Relaxed structures: PrRu3B2

Biaxial strain was applied to PrRu3B2 in the (0001) plane. Positive strain is tensile. The atoms and the rest of the lattice relaxed, so that the only stress is the imposed one.

PrRu3B2 (P6/mmm), spin-polarized, relaxed in PBEsol (VASP):
{"group": "P6/mmm", "cell": {"a": 5.477, "c": 2.952}, "sites": [["B", "2c", "1/3", "2/3", 0], ["Pr", "1a", 0, 0, 0], ["Ru", "3g", 0, 0.5, 0.5]]}

PrRu3B2 (P6/mmm), -1% biaxial strain in the (0001) plane, spin-polarized, relaxed in PBEsol (VASP):
{"group": "P6/mmm", "cell": {"a": 5.422, "c": 2.975}, "sites": [["B", "2c", "1/3", "2/3", 0], ["Pr", "1a", 0, 0, 0], ["Ru", "3g", 0, 0.5, 0.5]]}

PrRu3B2 (P6/mmm), -2% biaxial strain in the (0001) plane, spin-polarized, relaxed in PBEsol (VASP):
{"group": "P6/mmm", "cell": {"a": 5.367, "c": 3.0}, "sites": [["B", "2c", "1/3", "2/3", 0], ["Pr", "1a", 0, 0, 0], ["Ru", "3g", 0, 0.5, 0.5]]}

PrRu3B2 (P6/mmm), -3% biaxial strain in the (0001) plane, spin-polarized, relaxed in PBEsol (VASP):
{"group": "P6/mmm", "cell": {"a": 5.313, "c": 3.028}, "sites": [["B", "2c", "1/3", "2/3", 0], ["Pr", "1a", 0, 0, 0], ["Ru", "3g", 0, 0.5, 0.5]]}

PrRu3B2 (P6/mmm), -3% biaxial strain in the (0001) plane, other dimensions held, spin-polarized, relaxed in PBEsol (VASP):
{"group": "P6/mmm", "cell": {"a": 5.313, "c": 2.952}, "sites": [["B", "2c", "1/3", "2/3", 0], ["Pr", "1a", 0, 0, 0], ["Ru", "3g", 0, 0.5, 0.5]]}
